Relaxed structures: WSSe

In a sheet of WSSe, every W atom was replaced by Nb, Mo or Sn. Each began in the structure of WSSe, and the atoms and the in-plane lattice relaxed within its symmetry.

A sheet of NbSSe, relaxed in PBEsol (VASP):
3
Lattice="3.3612 0 0 -1.6806 2.9109 0 0 0 16.29" pbc="T T F"
Se 1.681 0.97 6.526
Nb 0 1.941 8.251
S 1.681 0.97 9.749

A sheet of MoSSe, relaxed in PBEsol (VASP):
3
Lattice="3.2033 0 0 -1.6017 2.7742 0 0 0 16.2504" pbc="T T F"
Se 1.602 0.925 6.513
Mo 0 1.849 8.213
S 1.602 0.925 9.738

A sheet of SnSSe, unstable to distortion according to a learned potential, relaxed in PBEsol (VASP):
3
Lattice="3.6486 0 0 -1.8243 3.1597 0 0 0 16.3031" pbc="T T F"
Se 1.824 1.053 6.498
Sn 0 2.106 8.235
S 1.824 1.053 9.812

A sheet of SnSSe, unstable to distortion according to a learned potential, relaxed in r2SCAN (VASP):
3
Lattice="3.6729 0 0 -1.8364 3.1808 0 0 0 16.3031" pbc="T T F"
Se 1.836 1.06 6.504
Sn 0 2.121 8.233
S 1.836 1.06 9.808

A sheet of SnSSe, held on the lattice of WSSe, relaxed in PBEsol (VASP):
3
Lattice="3.2082 0 0 -1.6041 2.7784 0 0 0 16.2618" pbc="T T F"
Se 1.604 0.926 6.166
Sn 0 1.852 8.308
S 1.604 0.926 10.008
